Relaxed structures: YScMn2CSi2

Films of YScMn2CSi2 with (010) faces were cut to different thicknesses. Each has the bulk's composition, and bare surfaces. Indices refer to the conventional cell of the ordered crystal (Cm). The in-plane lattice was held at the bulk's, and all atoms relaxed.

YScMn2CSi2 (Cm), spin-polarized, relaxed in r2SCAN+rVV10:
{"group": "Cm", "cell": {"a": 10.384, "b": 3.725, "c": 6.745, "beta": 126.83}, "sites": [["C", "2a", 0.0763, 0.5, 0.3119], ["Mn", "2a", 0.2754, 0.5, 0.3821], ["Mn", "2a", 0.3678, 0, 0.2137], ["Sc", "2a", 0.1355, 0, 0.5831], ["Si", "2a", 0.2126, 0.5, 0.9729], ["Si", "2a", 0.4254, 0, 0.6108], ["Y", "2a", 0.0022, 0, 0.0026]]}

The (010) surface of YScMn2CSi2 (Cm), 3.7 Å film, spin-polarized, relaxed in r2SCAN:
14
Lattice="8.3428 -0.0596 0 -0.371 6.7547 0 0 0 14.849" pbc="T T F"
Mn 1.939 6.075 6.286
Si 1.716 1.605 6.422
Mn 7.022 4.363 6.397
Si 7.49 2.005 6.509
Y 4.028 3.37 6.58
C 0.332 5.226 6.621
Sc 5.364 0.235 6.914
Sc 1.007 3.642 7.935
C 4.689 1.819 8.228
Y 0.042 0.022 8.269
Si 3.133 5.412 8.34
Si 5.702 4.952 8.427
Mn 3.036 1.016 8.452
Mn 6.296 2.668 8.563

The (010) surface of YScMn2CSi2 (Cm), 3.7 Å film, spin-polarized, relaxed in PBEsol (doubtful: this method may have relaxed the cell to another structure than the given one):
14
Lattice="8.2395 0.0002 0 -0.3188 6.6389 0 0 0 14.849" pbc="T T F"
Si 1.674 1.575 6.29
Si 7.46 2.041 6.401
Y 3.989 3.458 6.487
Mn 1.914 5.987 6.585
Mn 6.991 4.302 6.736
C 0.329 5.151 6.793
Sc 5.352 0.178 6.857
Sc 1.072 3.497 7.992
Mn 3.031 0.983 8.113
C 4.608 1.832 8.056
Mn 6.193 2.668 8.264
Y 0.028 0.138 8.362
Si 3.181 5.361 8.448
Si 5.634 4.894 8.559

The (010) surface of YScMn2CSi2 (Cm), 3.7 Å film, spin-polarized, relaxed in r2SCAN+rVV10:
14
Lattice="8.3283 -0.061 0 -0.3716 6.7335 0 0 0 14.849" pbc="T T F"
Mn 1.939 6.051 6.29
Si 1.71 1.599 6.414
Mn 7.007 4.352 6.404
Si 7.477 1.997 6.503
Y 4.02 3.362 6.571
C 0.33 5.212 6.626
Sc 5.355 0.228 6.908
Sc 1.005 3.626 7.941
C 4.68 1.815 8.223
Y 0.042 0.026 8.278
Si 3.127 5.394 8.346
Mn 3.028 1.015 8.445
Si 5.689 4.935 8.435
Mn 6.289 2.654 8.559

The (010) surface of YScMn2CSi2 (Cm), 5.5 Å film, spin-polarized, relaxed in r2SCAN:
21
Lattice="8.3428 -0.0596 0 -0.371 6.7547 0 0 0 16.6979" pbc="T T F"
Si 1.634 1.606 6.378
Si 7.579 2.053 6.361
Mn 7.058 4.364 6.44
Mn 1.964 6.056 6.42
Y 3.965 3.382 6.515
C 0.386 5.142 6.567
Sc 5.349 0.263 6.776
Y 0.027 0.042 8.349
Mn 2.926 1.085 8.349
C 4.652 1.817 8.349
Mn 6.363 2.572 8.349
Sc 0.915 3.654 8.349
Si 5.676 4.925 8.349
Si 3.256 5.465 8.349
Sc 5.349 0.263 9.922
C 0.386 5.142 10.131
Y 3.965 3.382 10.183
Si 1.634 1.606 10.32
Si 7.579 2.053 10.337
Mn 7.058 4.364 10.257
Mn 1.964 6.056 10.278

The (010) surface of YScMn2CSi2 (Cm), 5.5 Å film, spin-polarized, relaxed in PBEsol:
21
Lattice="8.2395 0.0002 0 -0.3188 6.6389 0 0 0 16.6979" pbc="T T F"
Si 7.462 2.096 6.44
Si 1.701 1.539 6.47
Y 3.96 3.373 6.535
Mn 7.015 4.349 6.536
Mn 1.947 5.922 6.488
C 0.409 5.044 6.642
Sc 5.247 0.326 6.785
Y 0.004 0.041 8.349
Mn 2.993 1.037 8.349
C 4.61 1.855 8.349
Mn 6.248 2.639 8.349
Sc 0.976 3.58 8.349
Si 5.644 4.909 8.349
Si 3.204 5.396 8.349
Sc 5.247 0.326 9.913
C 0.409 5.044 10.056
Si 1.701 1.539 10.228
Y 3.96 3.373 10.163
Mn 7.015 4.349 10.162
Mn 1.947 5.922 10.21
Si 7.462 2.096 10.258

The (010) surface of YScMn2CSi2 (Cm), 5.5 Å film, spin-polarized, relaxed in r2SCAN+rVV10:
21
Lattice="8.3283 -0.061 0 -0.3716 6.7335 0 0 0 16.6979" pbc="T T F"
Si 1.63 1.601 6.377
Si 7.562 2.043 6.362
Mn 7.042 4.353 6.443
Mn 1.964 6.034 6.417
Y 3.96 3.37 6.512
C 0.386 5.124 6.568
Sc 5.338 0.261 6.772
Y 0.028 0.041 8.349
Mn 2.919 1.084 8.349
C 4.647 1.811 8.349
Mn 6.353 2.565 8.349
Sc 0.915 3.639 8.349
Si 5.663 4.91 8.349
Si 3.246 5.447 8.349
Sc 5.338 0.261 9.926
C 0.386 5.124 10.13
Y 3.96 3.37 10.186
Si 1.63 1.601 10.321
Si 7.562 2.043 10.336
Mn 7.042 4.353 10.255
Mn 1.964 6.034 10.281

The (010) surface of YScMn2CSi2 (Cm), 7.4 Å film, spin-polarized, relaxed in r2SCAN:
28
Lattice="8.3428 -0.0596 0 -0.371 6.7547 0 0 0 18.5469" pbc="T T F"
Si 1.666 1.629 6.437
Si 7.554 2.044 6.43
Mn 7.055 4.351 6.433
Mn 1.952 6.064 6.388
Y 3.973 3.354 6.523
C 0.375 5.149 6.55
Sc 5.372 0.284 6.808
Y 0.021 0.013 8.302
Mn 3.001 1.029 8.348
C 4.682 1.8 8.331
Sc 0.915 3.7 8.322
Si 5.673 4.932 8.333
Si 3.237 5.456 8.314
Mn 6.322 2.607 8.378
Sc 5.272 0.292 10.225
Si 1.687 1.585 10.214
Si 7.594 2.049 10.232
Y 4.007 3.36 10.245
Mn 6.987 4.376 10.199
C 0.325 5.207 10.216
Mn 1.965 6.014 10.169
Sc 1.015 3.691 11.738
Y 8.329 -0.054 12.023
C 4.732 1.742 11.997
Mn 3.069 1.003 12.114
Si 5.652 4.976 12.11
Si 3.197 5.451 12.117
Mn 6.309 2.657 12.159

The (010) surface of YScMn2CSi2 (Cm), 7.4 Å film, spin-polarized, relaxed in PBEsol:
28
Lattice="8.2395 0.0002 0 -0.3188 6.6389 0 0 0 18.5469" pbc="T T F"
Si 7.476 2.082 6.415
Si 1.694 1.56 6.452
Y 3.965 3.373 6.547
Mn 7.006 4.341 6.526
Mn 1.96 5.926 6.482
C 0.409 5.039 6.62
Sc 5.264 0.299 6.816
Y 0.015 0.021 8.324
Mn 2.998 1.035 8.304
C 4.626 1.821 8.342
Mn 6.243 2.624 8.301
Sc 0.939 3.64 8.362
Si 5.672 4.882 8.396
Si 3.19 5.422 8.382
Sc 5.218 0.321 10.185
Si 1.711 1.562 10.151
Si 7.47 2.102 10.165
Y 3.975 3.341 10.222
Mn 6.958 4.354 10.243
C 0.347 5.14 10.204
Mn 1.964 5.943 10.245
Sc 0.985 3.619 11.73
C 4.688 1.72 11.927
Y 0.004 0.053 12
Mn 3.046 1.022 12.021
Mn 6.239 2.606 12.065
Si 5.654 4.88 12.095
Si 3.197 5.401 12.132

The (010) surface of YScMn2CSi2 (Cm), 7.4 Å film, spin-polarized, relaxed in r2SCAN+rVV10:
28
Lattice="8.3283 -0.061 0 -0.3716 6.7335 0 0 0 18.5469" pbc="T T F"
Si 1.662 1.625 6.44
Si 7.539 2.034 6.428
Mn 7.038 4.341 6.435
Mn 1.952 6.045 6.393
Y 3.969 3.344 6.521
C 0.376 5.131 6.553
Sc 5.361 0.279 6.804
Y 0.02 0.013 8.306
Mn 2.994 1.025 8.346
C 4.67 1.792 8.332
Sc 0.912 3.686 8.328
Si 5.663 4.917 8.339
Si 3.231 5.438 8.318
Mn 6.311 2.597 8.377
Sc 5.262 0.288 10.218
Si 1.684 1.581 10.208
Si 7.581 2.04 10.229
Y 3.998 3.349 10.241
Mn 6.972 4.362 10.201
C 0.32 5.189 10.215
Mn 1.961 5.994 10.17
Sc 1.011 3.676 11.743
Y 8.319 -0.054 12.026
C 4.726 1.734 11.994
Mn 3.06 1.005 12.112
Si 5.64 4.961 12.107
Si 3.189 5.431 12.119
Mn 6.302 2.648 12.154

The (010) surface of YScMn2CSi2 (Cm), 9.2 Å film, spin-polarized, relaxed in r2SCAN:
35
Lattice="8.3428 -0.0596 0 -0.371 6.7547 0 0 0 20.3958" pbc="T T F"
Si 1.67 1.616 6.405
Si 7.55 2.046 6.402
Mn 7.056 4.361 6.428
Mn 1.954 6.06 6.379
Y 3.974 3.36 6.524
C 0.385 5.144 6.541
Sc 5.367 0.282 6.792
Y 0.03 0.01 8.3
Mn 2.989 1.026 8.334
C 4.676 1.793 8.32
Sc 0.926 3.691 8.312
Si 5.68 4.956 8.344
Si 3.227 5.456 8.321
Mn 6.323 2.617 8.358
Sc 5.265 0.321 10.198
Si 1.671 1.588 10.198
Si 7.622 2.067 10.198
Y 3.983 3.347 10.198
Mn 7.011 4.36 10.198
C 0.348 5.164 10.198
Mn 1.965 6.016 10.198
Mn 6.323 2.617 12.038
Y 0.03 0.01 12.096
Mn 2.989 1.026 12.062
C 4.676 1.793 12.076
Sc 0.926 3.691 12.084
Si 5.68 4.956 12.051
Si 3.227 5.456 12.075
Sc 5.367 0.282 13.604
Y 3.974 3.36 13.872
C 0.385 5.144 13.855
Si 1.67 1.616 13.99
Si 7.55 2.046 13.994
Mn 7.056 4.361 13.968
Mn 1.954 6.06 14.017

The (010) surface of YScMn2CSi2 (Cm), 9.2 Å film, spin-polarized, relaxed in PBEsol:
35
Lattice="8.2395 0.0002 0 -0.3188 6.6389 0 0 0 20.3958" pbc="T T F"
Si 7.484 2.083 6.421
Si 1.692 1.554 6.452
Y 3.969 3.373 6.534
Mn 7.013 4.336 6.537
Mn 1.956 5.932 6.484
C 0.411 5.041 6.636
Sc 5.263 0.297 6.8
Y 0.01 0.021 8.344
Mn 2.987 1.047 8.32
C 4.624 1.818 8.328
Mn 6.249 2.609 8.312
Sc 0.957 3.628 8.371
Si 5.658 4.888 8.388
Si 3.209 5.426 8.366
Sc 5.201 0.352 10.198
Si 1.71 1.538 10.198
Si 7.482 2.136 10.198
Y 3.965 3.327 10.198
Mn 6.966 4.36 10.198
C 0.371 5.084 10.198
Mn 1.959 5.918 10.198
Sc 0.957 3.628 12.024
Si 5.658 4.888 12.008
Si 3.209 5.426 12.03
Y 0.01 0.021 12.052
Mn 2.987 1.047 12.075
C 4.624 1.818 12.068
Mn 6.249 2.609 12.084
Sc 5.263 0.297 13.596
C 0.411 5.041 13.76
Si 1.692 1.554 13.944
Y 3.969 3.373 13.861
Mn 7.013 4.336 13.859
Mn 1.956 5.932 13.912
Si 7.484 2.083 13.974

The (010) surface of YScMn2CSi2 (Cm), 9.2 Å film, spin-polarized, relaxed in r2SCAN+rVV10:
35
Lattice="8.3283 -0.061 0 -0.3716 6.7335 0 0 0 20.3958" pbc="T T F"
Si 1.665 1.611 6.411
Si 7.537 2.037 6.406
Mn 7.038 4.349 6.436
Mn 1.954 6.038 6.385
Y 3.969 3.351 6.523
C 0.385 5.125 6.545
Sc 5.355 0.279 6.792
Y 0.03 0.01 8.306
Mn 2.982 1.025 8.336
C 4.668 1.788 8.323
Sc 0.925 3.676 8.32
Si 3.221 5.439 8.328
Mn 6.313 2.607 8.36
Si 5.667 4.939 8.352
Sc 5.259 0.318 10.198
Si 1.669 1.585 10.198
Si 7.606 2.057 10.198
Y 3.973 3.335 10.198
Mn 6.997 4.344 10.198
C 0.347 5.147 10.198
Mn 1.962 6 10.198
Mn 6.313 2.607 12.036
Si 5.667 4.939 12.044
Y 0.03 0.01 12.09
Mn 2.982 1.025 12.06
C 4.668 1.788 12.073
Sc 0.925 3.676 12.076
Si 3.221 5.439 12.068
Sc 5.355 0.279 13.604
Y 3.969 3.351 13.873
C 0.385 5.125 13.851
Si 1.665 1.611 13.985
Si 7.537 2.037 13.99
Mn 7.038 4.349 13.96
Mn 1.954 6.038 14.011
